Relaxed structures: Cs3ReO4

In Cs3ReO4, every Cs atom was replaced by Li, Na or Rb. Each began in the structure of Cs3ReO4, and the atoms and the lattice relaxed within its symmetry.

Cs3ReO4 (Imm2), relaxed in PBEsol (VASP):
{"group": "Imm2", "cell": {"a": 6.509, "b": 9.449, "c": 6.316}, "sites": [["Cs", "2a", 0, 0, 0.9911], ["Cs", "4d", 0, 0.2475, 0.4901], ["O", "4c", 0.2353, 0, 0.3766], ["O", "4d", 0, 0.3115, 0.0399], ["Re", "2b", 0, 0.5, 0.9688]]}

Rb3ReO4 (Imm2), held on the lattice of Cs3ReO4, relaxed in PBEsol (VASP):
{"group": "Imm2", "cell": {"a": 6.509, "b": 9.45, "c": 6.316}, "sites": [["O", "4c", 0.2343, 0, 0.3764], ["O", "4d", 0, 0.3118, 0.0408], ["Rb", "2a", 0, 0, 0.0174], ["Rb", "4d", 0, 0.2366, 0.4774], ["Re", "2b", 0, 0.5, 0.9668]]}
